Computed properties of Nb2W6Mo3 (C2/m)

The starting structure is a calculated one from the Alexandria database (agm005625830).

Structure relaxed by r2SCAN in our DFT code. Also run on that structure: the hybrid HSE06 (our DFT code). Relaxed separately: PBEsol (our DFT code) and the machine-learned potential PET-OMAD-S.

Computing times, on virtual CPUs of a shared Intel Xeon server
Method | k-points | One run
r2SCAN (our DFT code) | 12×7×7 | 1.8 min on 4 CPUs
r2SCAN (VASP) | 12×7×7 | not given
PBEsol (our DFT code) | 12×7×7 | 2.4 min on 2 CPUs
HSE06 (our DFT code) | 11×7×7 | 97 s on 16 CPUs
PET-OMAD-S | n/a | under 1 s on 1 CPU
One run is the wall time to compute the 11-atom cell from scratch, at fixed geometry with those k-points, plus any analysis of its bands, orbitals and charges, which differs between methods.

HSE06 tends to make a metal's bands too wide and its moments too large, so a GGA is often nearer to measurement. The density of states is a broadened average over interpolated bands, and can be 20% or more from the value at the Fermi level itself.

The crystal is monoclinic (C2/m). Its primitive cell in extended XYZ format, in Å:
11
Lattice="0.1796 0 -2.7566 0 -4.4887 0 -14.3609 2.2443 0.0098" pbc="T T T"
Nb -1.278 -2.244 -0.98
Nb -12.903 0 -1.766
Mo 0 0 0
Mo -9.006 -2.244 -1.496
Mo -5.175 0 -1.25
W -11.632 -2.244 -0.746
W -2.55 0 -2.001
W -6.387 -2.244 -2.241
W -7.794 0 -0.506
W -3.95 -2.244 -0.239
W -10.232 0 -2.508

Property | r2SCAN | HSE06 | PBEsol | PET-OMAD-S
Formation energy (eV/atom) | −0.038 | n/a | −0.042 | −0.024
Volume per atom (Å³) | 16.15 | n/a | 15.86 | 15.89
Bulk modulus (GPa) | n/a | n/a | 284 | 256
Density of states within 0.4 eV of E_F (states/eV per atom) | 0.46 | 0.37 | 0.50 | n/a
Shear modulus (GPa) | n/a | n/a | 131 | 96
Debye temperature from elasticity (K) | n/a | n/a | 391 | 336
Highest phonon at Γ (cm⁻¹) | n/a | n/a | 260 | 243

It has no band gap in r2SCAN, and the states at the Fermi level are mainly W d and Mo d. It has none in HSE06 either.

At 0 K, PBEsol finds no imaginary vibration at the zone centre.